Relaxed structures: As2O3

Sheets with different numbers of (001) layers were taken from layered As2O3, stacked as in the bulk. Each sheet stands free in vacuum, and its atoms and in-plane lattice relaxed.

As2O3 (C2), relaxed in HSE06+D3 (VASP):
{"group": "C2", "cell": {"a": 8.555, "b": 4.556, "c": 5.298, "beta": 120.05}, "sites": [["As", "4c", 0.2134, 0.1993, 0.1771], ["O", "2a", 0, 0.0156, 0], ["O", "4c", 0.1641, 0.4011, 0.8525]]}

A sheet of As2O3 (C2), 1 layer, relaxed in HSE06+D3 (VASP):
5
Lattice="4.555 0 0 -2.2775 4.2944 0 0 0 14.6679" pbc="T T F"
As 2.247 1.066 6.524
O 0.876 2.182 6.65
O -0.862 3.999 7.334
O 3.154 1.521 8.018
As -0.031 2.637 8.144

A sheet of As2O3 (C2), 1 layer, relaxed in rVV10 (our DFT code):
5
Lattice="4.5451 0 0 -2.2726 4.3445 0 0 0 14.6679" pbc="T T F"
As 2.265 1.07 6.514
O 0.877 2.23 6.585
O -0.91 4.045 7.334
O 3.149 1.516 8.083
As -0.008 2.676 8.154

A sheet of As2O3 (C2), 1 layer, relaxed in r2SCAN+D3(BJ) (our DFT code):
5
Lattice="4.4892 0 0 -2.2446 4.2528 0 0 0 14.6679" pbc="T T F"
As 2.226 1.049 6.522
O 0.871 2.186 6.631
O -0.887 3.96 7.334
O 3.115 1.481 8.037
As -0.019 2.618 8.146

A sheet of As2O3 (C2), 2 layers, relaxed in HSE06+D3 (VASP):
10
Lattice="4.5477 0 0 -2.2739 4.2783 0 0 0 19.0791" pbc="T T F"
As 2.243 0.884 6.379
O 0.881 2.009 6.511
O -0.871 3.806 7.192
O 3.156 1.325 7.872
As -0.033 2.451 8.005
As 2.241 3.887 11.075
O 3.156 0.735 11.207
O 1.403 2.532 11.887
O 0.881 0.051 12.568
As 2.243 1.176 12.7

A sheet of As2O3 (C2), 2 layers, relaxed in rVV10 (our DFT code):
10
Lattice="4.5436 0 0 -2.2718 4.3165 0 0 0 19.0791" pbc="T T F"
As 2.259 0.942 6.483
O 0.888 2.12 6.569
O -0.924 3.902 7.317
O 3.161 1.364 8.047
As -0.013 2.541 8.139
As 2.259 3.854 10.94
O 3.161 0.714 11.032
O 1.348 2.492 11.762
O -1.384 4.275 12.51
As 2.259 1.136 12.596

A sheet of As2O3 (C2), 2 layers, relaxed in r2SCAN+D3(BJ) (our DFT code):
10
Lattice="4.4822 0 0 -2.2411 4.2318 0 0 0 19.0791" pbc="T T F"
As 2.221 0.866 6.489
O 0.876 2.012 6.605
O -0.896 3.763 7.305
O 3.118 1.281 8.003
As -0.021 2.429 8.122
As 2.22 3.84 10.958
O 3.118 0.757 11.076
O 1.345 2.506 11.774
O 0.876 0.026 12.474
As 2.221 1.172 12.591

A sheet of As2O3 (C2), 3 layers, relaxed in HSE06+D3 (VASP):
15
Lattice="4.5421 0 0 -2.271 4.2727 0 0 0 23.4902" pbc="T T F"
As 2.241 0.812 6.287
O 0.882 1.94 6.418
O -0.872 3.733 7.102
O 3.154 1.251 7.779
As -0.031 2.379 7.913
As 2.237 3.704 10.932
O 3.153 0.562 11.066
O 1.395 2.351 11.745
O -1.389 4.141 12.424
As 2.237 0.999 12.558
As -0.031 2.324 15.577
O -1.388 3.452 15.711
O 3.67 0.97 16.388
O 0.882 2.762 17.072
As 2.241 3.891 17.204

A sheet of As2O3 (C2), 3 layers, relaxed in rVV10 (our DFT code):
15
Lattice="4.5434 0 0 -2.2717 4.3065 0 0 0 23.4902" pbc="T T F"
As 2.256 0.836 6.461
O 0.886 2.014 6.549
O -0.93 3.788 7.296
O 3.159 1.251 8.027
As -0.016 2.43 8.12
As 2.261 3.725 10.911
O 3.176 0.607 11.015
O 1.346 2.37 11.745
O -1.368 4.133 12.475
As 2.261 1.016 12.579
As -0.016 2.31 15.37
O -1.384 3.489 15.464
O 3.613 0.952 16.194
O 0.886 2.726 16.941
As 2.256 3.905 17.029

A sheet of As2O3 (C2), 3 layers, relaxed in r2SCAN+D3(BJ) (our DFT code):
15
Lattice="4.4813 0 0 -2.2407 4.226 0 0 0 23.4902" pbc="T T F"
As 2.22 0.77 6.477
O 0.877 1.918 6.594
O -0.898 3.664 7.295
O 3.118 1.182 7.992
As -0.022 2.331 8.111
As 2.219 3.658 10.927
O 3.123 0.584 11.05
O 1.343 2.326 11.745
O -1.358 4.068 12.44
As 2.219 0.994 12.563
As -0.022 2.32 15.379
O -1.363 3.469 15.498
O 3.583 0.988 16.195
O 0.877 2.734 16.896
As 2.22 3.881 17.013

A sheet of As2O3 (C2), 4 layers, relaxed in HSE06+D3 (VASP):
20
Lattice="4.5457 0 0 -2.2728 4.2748 0 0 0 27.9013" pbc="T T F"
As 2.247 0.744 6.167
O 0.886 1.869 6.298
O -0.866 3.664 6.981
O 3.16 1.183 7.661
As -0.027 2.31 7.793
As 2.234 3.638 10.824
O 3.151 0.493 10.958
O 1.394 2.284 11.637
O -1.394 4.076 12.315
As 2.234 0.93 12.45
As -0.039 2.147 15.452
O -1.394 3.276 15.587
O 3.667 0.793 16.264
O 0.879 2.585 16.943
As 2.234 3.715 17.078
As 2.246 0.768 20.109
O 0.887 1.894 20.241
O -0.866 3.688 20.92
O 3.159 1.208 21.603
As -0.025 2.334 21.734

A sheet of As2O3 (C2), 4 layers, relaxed in rVV10 (our DFT code):
20
Lattice="4.5441 0 0 -2.2721 4.3003 0 0 0 27.9013" pbc="T T F"
As 2.259 0.757 6.431
O 0.89 1.937 6.52
O -0.929 3.705 7.266
O 3.164 1.169 7.996
As -0.013 2.349 8.091
As 2.255 3.642 10.892
O 3.17 0.532 10.996
O 1.339 2.29 11.728
O -1.374 4.048 12.456
As 2.255 0.936 12.561
As -0.017 2.16 15.341
O -1.374 3.348 15.445
O 3.611 0.806 16.174
O 0.898 2.564 16.906
As 2.255 3.754 17.009
As 2.259 0.747 19.81
O 0.892 1.927 19.905
O -0.929 3.691 20.636
O 3.162 1.159 21.382
As -0.013 2.339 21.471

A sheet of As2O3 (C2), 4 layers, relaxed in r2SCAN+D3(BJ) (our DFT code):
20
Lattice="4.4817 0 0 -2.2408 4.2224 0 0 0 27.9013" pbc="T T F"
As 2.221 0.702 6.473
O 0.878 1.85 6.591
O -0.899 3.593 7.292
O 3.12 1.112 7.987
As -0.021 2.261 8.108
As 2.217 3.564 10.919
O 3.122 0.494 11.042
O 1.34 2.233 11.738
O -1.36 3.972 12.432
As 2.218 0.902 12.556
As -0.023 2.138 15.346
O -1.36 3.29 15.47
O 3.581 0.806 16.163
O 0.881 2.546 16.859
As 2.217 3.698 16.983
As 2.22 0.779 19.794
O 0.879 1.928 19.914
O -0.899 3.669 20.61
O 3.119 1.19 21.311
As -0.02 2.338 21.428
